Relaxed structures: FeNi

A uniaxial stress strained FeNi along [110]. Positive strain is tensile. Indices refer to the conventional cell of the ordered crystal (P4/mmm). On the cubic axes of the simpler crystal in which Ni and Fe aren't told apart, [110] is of the type <100>. The atoms and the rest of the lattice relaxed, so that the only stress is the imposed one.

FeNi (P4/mmm), -1% uniaxial strain along [110], spin-polarized, relaxed in PBEsol:
{"group": "Cmmm", "cell": {"a": 3.454, "b": 3.507, "c": 3.543}, "sites": [["Fe", "2c", 0, 0.5, 0.5], ["Ni", "2a", 0, 0, 0]]}

FeNi (P4/mmm), -2% uniaxial strain along [110], spin-polarized, relaxed in PBEsol:
{"group": "Cmmm", "cell": {"a": 3.419, "b": 3.526, "c": 3.553}, "sites": [["Fe", "2c", 0, 0.5, 0.5], ["Ni", "2a", 0, 0, 0]]}

FeNi (P4/mmm), -3% uniaxial strain along [110], spin-polarized, relaxed in PBEsol:
{"group": "Cmmm", "cell": {"a": 3.384, "b": 3.545, "c": 3.564}, "sites": [["Fe", "2c", 0, 0.5, 0.5], ["Ni", "2a", 0, 0, 0]]}

FeNi (P4/mmm), -3% uniaxial strain along [110], other dimensions held, spin-polarized, relaxed in PBEsol:
{"group": "Cmmm", "cell": {"a": 3.384, "b": 3.489, "c": 3.534}, "sites": [["Fe", "2c", 0, 0.5, 0.5], ["Ni", "2a", 0, 0, 0]]}
